Relaxed structures: Ti2TaPt3

In Ti2TaPt3, one Ti atom in 12 (next to 8 Pt, 2 Ta and 2 Ti) was replaced by Mn or Nb. All runs used one cell of 36 atoms, in which the atoms and the lattice relaxed.

Ti2TaPt3 (Imma), relaxed in r2SCAN:
{"group": "Imma", "cell": {"a": 3.965, "b": 7.922, "c": 11.885}, "sites": [["Pt", "4a", 0, 0, 0], ["Pt", "8h", 0, 0.006, 0.6662], ["Ta", "4e", 0, 0.25, 0.1687], ["Ti", "4e", 0, 0.25, 0.4966], ["Ti", "4e", 0, 0.25, 0.8348]]}

Ti2TaPt3 (Imma), relaxed in PBEsol:
{"group": "Imma", "cell": {"a": 3.936, "b": 7.889, "c": 11.807}, "sites": [["Pt", "4a", 0, 0, 0], ["Pt", "8h", 0, 0.005, 0.6662], ["Ta", "4e", 0, 0.25, 0.1678], ["Ti", "4e", 0, 0.25, 0.498], ["Ti", "4e", 0, 0.25, 0.8342]]}

Ti2TaPt3 (Imma), relaxed in HSE06:
{"group": "Imma", "cell": {"a": 3.949, "b": 7.93, "c": 11.829}, "sites": [["Pt", "4a", 0, 0, 0], ["Pt", "8h", 0, 0.0073, 0.6663], ["Ta", "4e", 0, 0.25, 0.1692], ["Ti", "4e", 0, 0.25, 0.4952], ["Ti", "4e", 0, 0.25, 0.8358]]}

Ti2TaPt3 (Imma), relaxed in HISS:
{"group": "Imma", "cell": {"a": 3.928, "b": 7.917, "c": 11.817}, "sites": [["Pt", "4a", 0, 0, 0], ["Pt", "8h", 0, 0.0101, 0.6668], ["Ta", "4e", 0, 0.25, 0.1695], ["Ti", "4e", 0, 0.25, 0.4919], ["Ti", "4e", 0, 0.25, 0.8386]]}

Mn substituting for Ti (next to 8 Pt, 2 Ta and 2 Ti) in Ti2TaPt3 (Imma), 1 in 12, spin-polarized, relaxed in r2SCAN (doubtful: the cells may be in different spin or electronic states, so their differences needn't come from the stated change):
{"group": "Imm2", "cell": {"a": 7.907, "b": 11.906, "c": 11.9}, "sites": [["Mn", "2a", 0, 0, 0.7497], ["Pt", "4c", 0.2441, 0, 0.5839], ["Pt", "4c", 0.2447, 0.5, 0.416], ["Pt", "4c", 0.2493, 0, 0.25], ["Pt", "8e", 0.2456, 0.3333, 0.5839], ["Pt", "8e", 0.2464, 0.1668, 0.4161], ["Pt", "8e", 0.2491, 0.1665, 0.7503], ["Ta", "2a", 0, 0, 0.082], ["Ta", "2b", 0, 0.5, 0.9199], ["Ta", "4d", 0, 0.1663, 0.9182], ["Ta", "4d", 0, 0.3347, 0.0821], ["Ti", "2a", 0, 0, 0.4156], ["Ti", "2b", 0, 0.5, 0.2462], ["Ti", "2b", 0, 0.5, 0.5837], ["Ti", "4d", 0, 0.1666, 0.5838], ["Ti", "4d", 0, 0.169, 0.2484], ["Ti", "4d", 0, 0.3317, 0.4159], ["Ti", "4d", 0, 0.3354, 0.7527]]}

Mn substituting for Ti (next to 8 Pt, 2 Ta and 2 Ti) in Ti2TaPt3 (Imma), 1 in 12, spin-polarized, relaxed in PBEsol:
{"group": "Imm2", "cell": {"a": 7.886, "b": 11.775, "c": 11.775}, "sites": [["Mn", "2a", 0, 0, 0.7501], ["Pt", "4c", 0.2444, 0, 0.5847], ["Pt", "4c", 0.2453, 0.5, 0.4152], ["Pt", "4c", 0.25, 0, 0.25], ["Pt", "8e", 0.2451, 0.3331, 0.5834], ["Pt", "8e", 0.2451, 0.1669, 0.4165], ["Pt", "8e", 0.2495, 0.1658, 0.7501], ["Ta", "2a", 0, 0, 0.0834], ["Ta", "2b", 0, 0.5, 0.9192], ["Ta", "4d", 0, 0.1631, 0.9141], ["Ta", "4d", 0, 0.3335, 0.0827], ["Ti", "2a", 0, 0, 0.4145], ["Ti", "2b", 0, 0.5, 0.2471], ["Ti", "2b", 0, 0.5, 0.5821], ["Ti", "4d", 0, 0.162, 0.5891], ["Ti", "4d", 0, 0.1686, 0.2483], ["Ti", "4d", 0, 0.3333, 0.4158], ["Ti", "4d", 0, 0.3346, 0.7519]]}

Nb substituting for Ti (next to 8 Pt, 2 Ta and 2 Ti) in Ti2TaPt3 (Imma), 1 in 12, relaxed in r2SCAN:
{"group": "Imm2", "cell": {"a": 7.953, "b": 11.889, "c": 11.886}, "sites": [["Nb", "2a", 0, 0, 0.7516], ["Pt", "4c", 0.2419, 0.5, 0.4172], ["Pt", "4c", 0.2477, 0, 0.5828], ["Pt", "4c", 0.2497, 0, 0.2499], ["Pt", "8e", 0.2443, 0.1666, 0.4161], ["Pt", "8e", 0.2447, 0.3333, 0.5838], ["Pt", "8e", 0.2469, 0.3325, 0.2501], ["Ta", "2a", 0, 0, 0.0805], ["Ta", "2b", 0, 0.5, 0.9174], ["Ta", "4d", 0, 0.1655, 0.9169], ["Ta", "4d", 0, 0.3334, 0.0813], ["Ti", "2a", 0, 0, 0.4158], ["Ti", "2b", 0, 0.5, 0.2475], ["Ti", "2b", 0, 0.5, 0.5859], ["Ti", "4d", 0, 0.1651, 0.586], ["Ti", "4d", 0, 0.1662, 0.2469], ["Ti", "4d", 0, 0.3326, 0.753], ["Ti", "4d", 0, 0.3327, 0.4166]]}

Nb substituting for Ti (next to 8 Pt, 2 Ta and 2 Ti) in Ti2TaPt3 (Imma), 1 in 12, relaxed in PBEsol:
{"group": "Imm2", "cell": {"a": 7.916, "b": 11.807, "c": 11.807}, "sites": [["Nb", "2a", 0, 0, 0.7507], ["Pt", "4c", 0.2432, 0.5, 0.4171], ["Pt", "4c", 0.2481, 0, 0.583], ["Pt", "4c", 0.2498, 0, 0.2499], ["Pt", "8e", 0.2453, 0.1666, 0.4161], ["Pt", "8e", 0.2455, 0.3333, 0.5838], ["Pt", "8e", 0.2474, 0.3325, 0.2501], ["Ta", "2a", 0, 0, 0.0818], ["Ta", "2b", 0, 0.5, 0.9168], ["Ta", "4d", 0, 0.1658, 0.9164], ["Ta", "4d", 0, 0.3333, 0.0821], ["Ti", "2a", 0, 0, 0.4161], ["Ti", "2b", 0, 0.5, 0.2486], ["Ti", "2b", 0, 0.5, 0.5849], ["Ti", "4d", 0, 0.1654, 0.5853], ["Ti", "4d", 0, 0.1662, 0.2483], ["Ti", "4d", 0, 0.3328, 0.4167], ["Ti", "4d", 0, 0.3329, 0.7517]]}

Nb substituting for Ti (next to 8 Pt, 2 Ta and 2 Ti) in Ti2TaPt3 (Imma), 1 in 12, relaxed in HSE06:
{"group": "Imm2", "cell": {"a": 7.961, "b": 11.831, "c": 11.835}, "sites": [["Nb", "2a", 0, 0, 0.7523], ["Pt", "4c", 0.2408, 0.5, 0.4174], ["Pt", "4c", 0.2467, 0, 0.5827], ["Pt", "4c", 0.2496, 0, 0.2498], ["Pt", "8e", 0.2432, 0.1666, 0.4161], ["Pt", "8e", 0.2434, 0.3334, 0.5837], ["Pt", "8e", 0.247, 0.3326, 0.2501], ["Ta", "2a", 0, 0, 0.0794], ["Ta", "2b", 0, 0.5, 0.918], ["Ta", "4d", 0, 0.1653, 0.9169], ["Ta", "4d", 0, 0.3333, 0.081], ["Ti", "2a", 0, 0, 0.4142], ["Ti", "2b", 0, 0.5, 0.2471], ["Ti", "2b", 0, 0.5, 0.588], ["Ti", "4d", 0, 0.1649, 0.5866], ["Ti", "4d", 0, 0.1664, 0.2452], ["Ti", "4d", 0, 0.332, 0.7547], ["Ti", "4d", 0, 0.3327, 0.4162]]}

Nb substituting for Ti (next to 8 Pt, 2 Ta and 2 Ti) in Ti2TaPt3 (Imma), 1 in 12, relaxed in HISS:
{"group": "Imm2", "cell": {"a": 7.951, "b": 11.782, "c": 11.796}, "sites": [["Nb", "2a", 0, 0, 0.7533], ["Pt", "4c", 0.2397, 0.5, 0.4177], ["Pt", "4c", 0.2454, 0, 0.5823], ["Pt", "4c", 0.2498, 0, 0.2498], ["Pt", "8e", 0.2419, 0.1667, 0.4165], ["Pt", "8e", 0.2419, 0.3335, 0.5834], ["Pt", "8e", 0.2473, 0.3326, 0.2502], ["Ta", "2a", 0, 0, 0.0786], ["Ta", "2b", 0, 0.5, 0.9179], ["Ta", "4d", 0, 0.1656, 0.9173], ["Ta", "4d", 0, 0.3334, 0.082], ["Ti", "2a", 0, 0, 0.4124], ["Ti", "2b", 0, 0.5, 0.2453], ["Ti", "2b", 0, 0.5, 0.59], ["Ti", "4d", 0, 0.165, 0.5876], ["Ti", "4d", 0, 0.1661, 0.2438], ["Ti", "4d", 0, 0.3314, 0.7564], ["Ti", "4d", 0, 0.3337, 0.4141]]}
